Relaxed structures: Al3AsSb2

The amount of Te in Al3AsSb2 was varied, by putting it in place of one As atom (site 1 of 2) in cells of 48 and 24 atoms. In each cell the atoms and the lattice relaxed.

Te substituting for As (site 1 of 2) in Al3AsSb2 (P3m1), 12.5% Te, relaxed in PBEsol (VASP):
{"group": "P3m1", "cell": {"a": 8.538, "c": 20.895}, "sites": [["Al", "1a", 0, 0, 0.1669], ["Al", "1a", 0, 0, 0.5036], ["Al", "1a", 0, 0, 0.8181], ["Al", "1b", "1/3", "2/3", 0.3397], ["Al", "1b", "1/3", "2/3", 0.6697], ["Al", "1b", "1/3", "2/3", 0.993], ["Al", "3d", 0, 0.5, 0.1658], ["Al", "3d", 0.0007, 0.5003, 0.8201], ["Al", "3d", 0.0015, 0.5007, 0.5143], ["Al", "3d", 0.3325, 0.1663, 0.993], ["Al", "3d", 0.3349, 0.1675, 0.3389], ["Al", "3d", 0.3602, 0.1801, 0.6701], ["As", "1b", "1/3", "2/3", 0.7875], ["As", "3d", 0.0036, 0.5018, 0.6327], ["As", "3d", 0.3351, 0.1676, 0.7873], ["Sb", "1a", 0, 0, 0.2951], ["Sb", "1a", 0, 0, 0.9469], ["Sb", "1b", "1/3", "2/3", 0.121], ["Sb", "1b", "1/3", "2/3", 0.468], ["Sb", "3d", 0.0008, 0.5004, 0.2938], ["Sb", "3d", 0.3326, 0.1663, 0.1211], ["Sb", "3d", 0.3392, 0.1696, 0.467], ["Sb", "3d", 0.5001, 0.0002, 0.9484], ["Te", "1a", 0, 0, 0.6325]]}

Te substituting for As (site 1 of 2) in Al3AsSb2 (P3m1), 25% Te, relaxed in PBEsol (VASP):
24
Lattice="4.2837 0 0 -2.1419 3.7098 0 0 0 41.9783" pbc="T T T"
Sb 2.142 1.237 2.439
Al 0 0 3.363
Sb 0 0 6.051
Al 2.142 1.237 6.968
Sb 2.142 1.237 9.664
Al 0 0 10.513
Te 0 0 13.237
Al 2.142 1.237 14.292
As 2.142 1.237 16.706
Al 0 0 17.355
Sb 0 0 20.027
Al 2.142 1.237 20.969
Sb 2.142 1.237 23.638
Al 0 0 24.576
Sb 0 0 27.245
Al 2.142 1.237 28.182
Sb 2.142 1.237 30.849
Al 0 0 31.795
As 0 0 34.27
Al 2.142 1.237 34.966
As 2.142 1.237 37.45
Al 0 0 38.118
Sb 0 0 40.808
Al 2.142 1.237 41.732
